Magnetic moments of Nd2OsFe6Ge4 (R-3m)

The starting structure is that of Gd2PtAl6Si4 (R-3m), with Gd replaced by Nd, Al replaced by Fe, Pt replaced by Os, and Si replaced by Ge.

VASP relaxed the atoms and the lattice in PBE, with PBE PAW potentials (Fe_pv, Ge_d, Nd_3, Os), a 520 eV cutoff, Gaussian smearing of 0.1 eV and 8×8×8 k-points along the computed cell's own vectors. The spins are collinear and spin–orbit coupling is left out, so no moment has an orbital part. An atom's moment is the part within a sphere round it, so the atoms' moments needn't add up to the cell's. In a test, such moments on V to Ni lay typically 0.2 to 0.4 μB from measured ordered moments. In a test, a search of spin orders like the one below ended with antiparallel spins for three in four known antiferromagnets, and with parallel ones for seven in eight ferromagnets.

Computing times, on virtual CPUs of a shared server
Method | k-points | Work | Runs | Total CPU time
PBE (VASP) | 8×8×8 | 1 cell of 13 atoms, relaxed | 7 | 56 h
A total includes any relaxation, mostly from another method's geometry, and further runs for band edges, spin states, other properties or references, whose cells and meshes can differ.

The 4f electrons of Nd are frozen in the core, as in Nd³⁺, so no computed moment includes theirs. By Hund's rules the free ion has 3.27 μB, from spin and orbit together, and a crystal's field can lower that. The PBE formation energy is against the pure elements, each relaxed by the same method, and has no fitted corrections. In a test on known compounds, such values lay typically 0.05 eV per atom from measured enthalpies, and over 0.18 in one case of ten.

The crystal is trigonal, R-3m (No. 166, hexagonal axes), with a = 3.895 Å, c = 53.360 Å. These and the sites are of the conventional cell, and the computed one has 13 atoms.

Element | Site | Position | Spin moment in PBE, without the 4f electrons of Nd (μB)
Fe | 6c | 0, 0, 0.3169 | 0.64
Fe | 6c | 0, 0, 0.0448 | 1.80
Fe | 6c | 0, 0, 0.1806 | 2.22
Ge | 6c | 0, 0, 0.1359 | −0.10
Ge | 6c | 0, 0, 0.2724 | −0.09
Nd | 6c | 0, 0, 0.4320 | −0.02
Os | 3a | 0, 0, 0 | −0.22

Net spin moment of the 13-atom cell, without the 4f electrons of Nd: PBE gives 8.61 μB
Formation energy: PBE gives 0.035 eV/atom
Volume: PBE gives 17.97 Å³ per atom

In PBE the state given has parallel spins, and no gap or one of under 0.1 eV. Its spins started with sizes of 3 μB on Fe. The crystal was first relaxed from a start with parallel spins, and two other patterns of signs were then tried at that geometry. The first state is the one given. The nearest other had antiparallel spins that cancel, and lay within 1 meV per atom of Fe of it, above or below. So small a difference leaves the true order open. The relaxation kept the symmetry of the atoms and their starting spins. Any distortions of under 0.02 Å were then averaged out.

As the formation energy is positive, the crystal is unstable against its elements in this method.